Relaxed structures: CdMnTe2

Biaxial strain was applied to CdMnTe2 in the (001) plane. Positive strain is tensile. Indices refer to the conventional cell of the ordered crystal (Cm). On the cubic axes of the simpler crystal in which Mn and Cd aren't told apart, (001) is of the type {111}. The atoms and the rest of the lattice relaxed, so that the only stress is the imposed one.

CdMnTe2 (Cm), -1.5% biaxial strain in the (001) plane, spin-polarized, relaxed in PBEsol (VASP):
{"group": "Cm", "cell": {"a": 7.584, "b": 4.446, "c": 7.828, "beta": 108.86}, "sites": [["Cd", "2a", 0.0033, 0, 0.0077], ["Mn", "2a", 0.4998, 0, 0.4982], ["Te", "2a", 0.1176, 0.5, 0.858], ["Te", "2a", 0.1293, 0, 0.3862]]}

CdMnTe2 (Cm), -0.75% biaxial strain in the (001) plane, spin-polarized, relaxed in PBEsol (VASP):
{"group": "Cm", "cell": {"a": 7.642, "b": 4.479, "c": 7.782, "beta": 109.11}, "sites": [["Cd", "2a", 0.0026, 0, 0.0062], ["Mn", "2a", 0.4994, 0, 0.4963], ["Te", "2a", 0.1179, 0.5, 0.8593], ["Te", "2a", 0.13, 0, 0.3881]]}

CdMnTe2 (Cm), +0.75% biaxial strain in the (001) plane, spin-polarized, relaxed in PBEsol (VASP):
{"group": "Cm", "cell": {"a": 7.757, "b": 4.547, "c": 7.695, "beta": 109.61}, "sites": [["Cd", "2a", 0.0019, 0, 0.0033], ["Mn", "2a", 0.498, 0, 0.4928], ["Te", "2a", 0.1192, 0.5, 0.8621], ["Te", "2a", 0.131, 0, 0.3919]]}

CdMnTe2 (Cm), +1.5% biaxial strain in the (001) plane, spin-polarized, relaxed in PBEsol (VASP):
{"group": "Cm", "cell": {"a": 7.815, "b": 4.581, "c": 7.653, "beta": 109.87}, "sites": [["Cd", "2a", 0.0014, 0, 0.0019], ["Mn", "2a", 0.4973, 0, 0.491], ["Te", "2a", 0.1197, 0.5, 0.8634], ["Te", "2a", 0.1315, 0, 0.3937]]}

CdMnTe2 (Cm), +1.5% biaxial strain in the (001) plane, other dimensions held, spin-polarized, relaxed in PBEsol (VASP):
{"group": "Cm", "cell": {"a": 7.815, "b": 4.581, "c": 7.752, "beta": 109.63}, "sites": [["Cd", "2a", 0.0017, 0, 0.0028], ["Mn", "2a", 0.4982, 0, 0.4935], ["Te", "2a", 0.1194, 0.5, 0.8626], ["Te", "2a", 0.1307, 0, 0.3911]]}
